Trigonal Ca3MgNi14 from first principles

The starting structure is Materials Project mp-1227887.

VASP relaxed the atoms and the lattice in PBE, with PBE PAW potentials (Mg, Ca_pv, Ni_pv), a 520 eV cutoff, Gaussian smearing of 0.1 eV and 6×6×6 k-points along the computed cell's own vectors. The spins are collinear and spin–orbit coupling is left out, so no moment has an orbital part. An atom's moment is the part within a sphere round it, so the atoms' moments needn't add up to the cell's. In a test, a search of spin orders like the one below ended with antiparallel spins for three in four known antiferromagnets, and with parallel ones for seven in eight ferromagnets.

Computing times, on virtual CPUs of a shared Intel Xeon server
Method | k-points | Work | Runs | Total CPU time
PBE (VASP) | 6×6×6 | 1 cell of 18 atoms, relaxed | 4 | 7.1 h
A total includes any relaxation, mostly from another method's geometry, and further runs for band edges, spin states, other properties or references, whose cells and meshes can differ.

The PBE formation energy is against the pure elements, each relaxed by the same method, and has no fitted corrections. In a test on known compounds, such values lay typically 0.05 eV per atom from measured enthalpies, and over 0.18 in one case of ten. It doesn't show whether the crystal is stable against other compounds.

The crystal is trigonal (R3m). Its 18-atom cell in extended XYZ format, in Å:
18
Lattice="4.9159 0 0 -2.4579 -4.2573 0 0 2.8382 -11.8934" pbc="T T T"
Mg 0 0 -5.284
Ca 2.458 -1.419 -10.044
Ca 0 0 -1.911
Ca 2.458 -1.419 -6.537
Ni 2.458 -1.419 -1.99
Ni 0 0 -9.911
Ni 2.458 1.419 -9.913
Ni 0 -2.838 -1.965
Ni 3.691 0.707 -7.952
Ni 0 -1.414 -7.952
Ni 1.225 0.707 -7.952
Ni -1.229 -2.129 -3.949
Ni 2.458 0 -3.949
Ni 1.229 -2.129 -3.949
Ni 2.458 -0.002 -0.003
Ni 1.231 -2.128 -0.003
Ni 3.685 -2.128 -0.003
Ni 0 -2.838 -5.933

Spin moments in μB, in the same order of atoms:
PBE: −0.01 −0.05 −0.05 −0.05 0.36 0.38 0.36 0.40 0.34 0.34 0.34 0.34 0.34 0.34 0.46 0.46 0.46 0.24

Property | Method and value
Net spin moment of the 18-atom cell | PBE gives 4.64 μB
Formation energy | PBE gives −0.153 eV/atom
Volume | PBE gives 13.83 Å³ per atom

In PBE the state given has parallel spins, and no gap or one of under 0.1 eV. Its spins started with sizes of 1.5 μB on Ni. The crystal was first relaxed from a start with parallel spins, and two other patterns of signs were then tried at that geometry. The first state is the one given. The nearest other had parallel spins, with a net moment of 0.84 μB for this cell, and lay 7 meV per atom of Ni above it. So small a difference leaves the true order open. The relaxation kept the symmetry of the atoms and their starting spins. Any distortions of under 0.02 Å were then averaged out.